Relaxed structures: PtSSe

The amount of Sb in PtSSe was varied, by putting it in place of one Pt atom (next to 2 S and 4 Se) in cells of 36, 24 and 12 atoms. In each cell the atoms and the lattice relaxed.

PtSSe (C2/m), relaxed in r2SCAN+rVV10:
{"group": "C2/m", "cell": {"a": 12.317, "b": 3.629, "c": 6.283, "beta": 120.01}, "sites": [["Pt", "2a", 0, 0, 0], ["Pt", "2d", 0, 0.5, 0.5], ["S", "4i", 0.1091, 0.5, 0.2758], ["Se", "4i", 0.129, 0, 0.7913]]}

Sb substituting for Pt (next to 2 S and 4 Se) in PtSSe (C2/m), 8.33% Sb, relaxed in PBE+D3(BJ):
{"group": "C2/m", "cell": {"a": 11.933, "b": 11.005, "c": 11.726, "beta": 115.02}, "sites": [["Pt", "2c", 0, 0, 0.5], ["Pt", "4g", 0, 0.1664, 0], ["Pt", "4h", 0, 0.3332, 0.5], ["Pt", "4i", 0.2498, 0, 0.2491], ["Pt", "8j", 0.2498, 0.1671, 0.7479], ["S", "4i", 0.1098, 0, 0.7234], ["S", "4i", 0.1143, 0.5, 0.2422], ["S", "8j", 0.1095, 0.1659, 0.2249], ["S", "8j", 0.1103, 0.3329, 0.7245], ["Sb", "2b", 0, 0.5, 0], ["Se", "4i", 0.1479, 0, 0.01], ["Se", "4i", 0.1502, 0.5, 0.5134], ["Se", "8j", 0.1493, 0.167, 0.5106], ["Se", "8j", 0.1583, 0.326, 0.0124]]}

Sb substituting for Pt (next to 2 S and 4 Se) in PtSSe (C2/m), 8.33% Sb, relaxed in r2SCAN+rVV10:
{"group": "C2/m", "cell": {"a": 12.734, "b": 10.886, "c": 12.509, "beta": 120.28}, "sites": [["Pt", "2c", 0, 0, 0.5], ["Pt", "4g", 0, 0.1664, 0], ["Pt", "4h", 0, 0.3333, 0.5], ["Pt", "4i", 0.2492, 0.5, 0.7515], ["Pt", "8j", 0.2485, 0.1673, 0.7492], ["S", "4i", 0.1125, 0, 0.7204], ["S", "4i", 0.121, 0.5, 0.2375], ["S", "8j", 0.1132, 0.333, 0.721], ["S", "8j", 0.1151, 0.166, 0.2208], ["Sb", "2b", 0, 0.5, 0], ["Se", "4i", 0.1423, 0, 0.0148], ["Se", "4i", 0.1442, 0.5, 0.5192], ["Se", "8j", 0.1434, 0.1669, 0.5173], ["Se", "8j", 0.1525, 0.3251, 0.0167]]}

Sb substituting for Pt (next to 2 S and 4 Se) in PtSSe (C2/m), 12.5% Sb, relaxed in PBE+D3(BJ):
{"group": "C2/m", "cell": {"a": 12.742, "b": 7.345, "c": 11.764, "beta": 121.76}, "sites": [["Pt", "2c", 0, 0, 0.5], ["Pt", "4f", 0.25, 0.25, 0.5], ["Pt", "4g", 0, 0.248, 0], ["Pt", "4i", 0.2497, 0.5, 0.9987], ["S", "4i", 0.1086, 0, 0.3836], ["S", "4i", 0.1158, 0.5, 0.3736], ["S", "8j", 0.11, 0.249, 0.8865], ["Sb", "2d", 0, 0.5, 0.5], ["Se", "4i", 0.1477, 0.5, 0.1339], ["Se", "4i", 0.15, 0, 0.1389], ["Se", "8j", 0.1594, 0.2354, 0.6475]]}

Sb substituting for Pt (next to 2 S and 4 Se) in PtSSe (C2/m), 12.5% Sb, relaxed in r2SCAN+rVV10 (doubtful: it relaxed to a cell whose proportions differ from the given one's by over 8%):
{"group": "C2/m", "cell": {"a": 12.589, "b": 7.255, "c": 12.605, "beta": 118.72}, "sites": [["Pt", "2d", 0, 0.5, 0.5], ["Pt", "4f", 0.25, 0.25, 0.5], ["Pt", "4g", 0, 0.2506, 0], ["Pt", "4i", 0.2498, 0, 0.9995], ["S", "4i", 0.1136, 0.5, 0.3925], ["S", "4i", 0.1215, 0, 0.3837], ["S", "8j", 0.1147, 0.2503, 0.8947], ["Sb", "2c", 0, 0, 0.5], ["Se", "4i", 0.1416, 0, 0.1233], ["Se", "4i", 0.1433, 0.5, 0.126], ["Se", "8j", 0.153, 0.266, 0.635]]}

Sb substituting for Pt (next to 2 S and 4 Se) in PtSSe (C2/m), 25% Sb, relaxed in PBE+D3(BJ):
12
Lattice="-6.0267 1.8411 0.2302 -3.0168 1.8391 -5.3841 0.0073 -7.3423 0.0015" pbc="T T T"
Pt -3.022 -1.843 -5.382
Se -5.292 1.95 -4.289
Se -5.316 -1.941 -4.245
S -2.332 0.003 -3.958
S -2.503 -3.668 -3.89
Pt -4.516 -3.667 -2.576
Sb -4.52 0.005 -2.577
S -6.53 -3.665 -1.262
S -6.708 0.007 -1.195
Se -3.717 -5.392 -0.906
Se -3.748 -1.941 -0.865
Pt -6.01 -5.49 0.23

Sb substituting for Pt (next to 2 S and 4 Se) in PtSSe (C2/m), 25% Sb, relaxed in r2SCAN+rVV10:
12
Lattice="-6.3975 1.8182 -0.0316 -3.4433 1.8196 -5.5914 0.0034 -7.2663 0.0037" pbc="T T T"
Se -5.73 -1.927 -4.478
Se -5.711 1.937 -4.507
S -2.732 0.001 -4.173
S -2.899 -3.628 -4.097
Pt -4.918 -3.631 -2.809
Sb -4.92 0.002 -2.811
S -6.937 -3.634 -1.521
S -7.107 0.004 -1.448
Se -4.106 -5.335 -1.139
Se -4.128 -1.932 -1.115
Pt -6.386 -5.431 -0.028
Pt -0.007 -3.651 0.002
